Crystal record: V2MoCu (P4/nmm)

V2MoCu was derived from V2MoAu (P4/nmm) by replacing Au by Cu.

r2SCAN: meta-GGA DFT, gave the structure
HSE06: hybrid DFT, at the r2SCAN geometry
PBEsol: plane-wave DFT, relaxed for itself

Computing times, on virtual CPUs of a shared AMD EPYC server
Method | k-points | One run
r2SCAN | 13×13×3 | 33 s on 1 CPU
PBEsol | 13×13×3 | 20 s on 1 CPU
r2SCAN+D3(BJ) | 13×13×3 | 32 s on 1 CPU
HSE06 | 11×11×3 | 83 s on 6 CPUs
HSE12 | 11×11×3 | 46 s on 6 CPUs
One run is the wall time to compute the 8-atom cell from scratch, at fixed geometry with those k-points, plus any analysis of its bands, orbitals and charges, which differs between methods.

The resistivity is only the part that phonons cause in a perfect, ordered crystal, by the Boltzmann equation with harmonic phonons and no thermal expansion. In tests, half of 74 compounds measured 1.1 to 2 times r2SCAN's value, or 1.2 to 2.1 times PBEsol's, in part from their defects. A quarter measured more, carbides often several times as much, and a few about a third less than was computed. The mean over directions is the inverse of the mean conductivity, and is near a polycrystal's value. HSE06 tends to make a metal's bands too wide and its moments too large, so a GGA is often nearer to measurement. The density of states is a broadened average over interpolated bands, and can be 20% or more from the value at the Fermi level itself.

The crystal is tetragonal (P4/nmm). Its primitive cell in extended XYZ format, in Å:
8
Lattice="3.0569 0 0 0 3.0569 0 0 0 11.5009" pbc="T T T"
V 1.528 0 0.775
V 0 1.528 10.726
V 1.528 0 3.712
V 0 1.528 7.789
Mo 1.528 0 9.224
Mo 0 1.528 2.277
Cu 1.528 0 6.372
Cu 0 1.528 5.129

Formation energy (eV/atom): r2SCAN gives −0.035, PBEsol gives −0.032
Volume per atom (Å³): r2SCAN gives 13.43, PBEsol gives 13.18
Resistivity from phonons at 300 K (mean over directions), in μΩ cm: r2SCAN gives 23.7, PBEsol gives 21.8
Bulk modulus (GPa): PBEsol gives 211
Density of states at E_F (states/eV per atom): r2SCAN gives 0.63, HSE06 gives 0.48, PBEsol gives 0.65

It has no band gap in r2SCAN, and the states at the Fermi level are mainly V d. It has none in HSE06 or HSE12 either.

At 0 K, r2SCAN finds no imaginary vibration in a supercell of 256 atoms.